Relaxed structures: CaF2

The crystal structure of CaF2 was changed from fluorite to Pnma, P4/mmm, rutile or Pmc21. The composition was held, and the atoms and the lattice relaxed within each structure's symmetry.

CaF2 (P4/mmm), unstable to distortion according to a learned potential, relaxed in PBEsol:
{"group": "P4/mmm", "cell": {"a": 3.685, "c": 2.97}, "sites": [["Ca", "1b", 0, 0, 0.5], ["F", "2f", 0, 0.5, 0]]}

CaF2 (Pmc21), relaxed in PBEsol:
{"group": "Pmc2_1", "cell": {"a": 3.47, "b": 4.105, "c": 5.876}, "sites": [["Ca", "2a", 0, 0.1441, 0.7021], ["F", "2a", 0, 0.3675, 0.3513], ["F", "2b", 0.5, 0.0886, 0.9795]]}
